Tetragonal WNi3Cd2 from first principles

WNi3Cd2 was derived from WNi3Zn2 (P4/mmm) by replacing Zn by Mg, then replacing Mg by Cd.

Method
We optimised the atoms and lattice with plane-wave r2SCAN in our DFT code, keeping the symmetry. For comparison we relaxed it with the hybrid HSE06 (our DFT code), PBEsol (our DFT code) and the machine-learned potential SevenNet-0.

Computing times, on virtual CPUs of a shared AMD EPYC server
Method | k-points | One run
r2SCAN (our DFT code) | 13×13×3 | 39 s on 1 CPU
r2SCAN (VASP) | 13×13×3 | not given
PBEsol (our DFT code) | 13×13×3 | 22 s on 1 CPU
TPSS (VASP) | 13×13×3 | not given
MS0 (VASP) | 13×13×3 | not given
HSE06 (our DFT code) | 11×11×3 | 31 s on 4 CPUs
SevenNet-0 | n/a | under 1 s on 1 CPU
One run is the wall time to compute the 6-atom cell from scratch, at fixed geometry with those k-points, plus any analysis of its bands, orbitals and charges, which differs between methods.

The properties listed below are for a state with no moment on Ni. HSE06 tends to make a metal's bands too wide and its moments too large, so a GGA is often nearer to measurement. The density of states is a broadened average over interpolated bands, and can be 20% or more from the value at the Fermi level itself.

Properties
Property | Method and value
Formation energy (eV/atom) | r2SCAN gives 0.088, HSE06 gives 0.124, PBEsol gives 0.028, SevenNet-0 gives 0.011
Volume per atom (Å³) | r2SCAN gives 14.07, HSE06 gives 14.08, PBEsol gives 13.86, SevenNet-0 gives 14.54
Bulk modulus (GPa) | HSE06 gives 159, PBEsol gives 170, SevenNet-0 gives 140
Density of states at E_F (states/eV per atom) | r2SCAN gives 0.56, HSE06 gives 0.44, PBEsol gives 0.57
Shear modulus (GPa) | PBEsol gives 69, SevenNet-0 gives 40
Debye temperature from elasticity (K) | PBEsol gives 338, SevenNet-0 gives 259
Highest phonon at Γ (cm⁻¹) | r2SCAN gives 235, PBEsol gives 239, SevenNet-0 gives 266

It has no band gap in r2SCAN. It has none in HSE06 either.

Stability
At 0 K, r2SCAN finds no imaginary vibration at the zone centre. In r2SCAN it is unstable against its elements.

Structure
The crystal is tetragonal (P4/mmm). Its primitive cell in extended XYZ format, in Å:
6
Lattice="2.7716 0 0 0 2.7716 0 0 0 10.9919" pbc="T T T"
Ni 1.386 1.386 5.496
Ni 1.386 1.386 1.698
Ni 1.386 1.386 9.294
Cd 0 0 3.636
Cd 0 0 7.356
W 0 0 0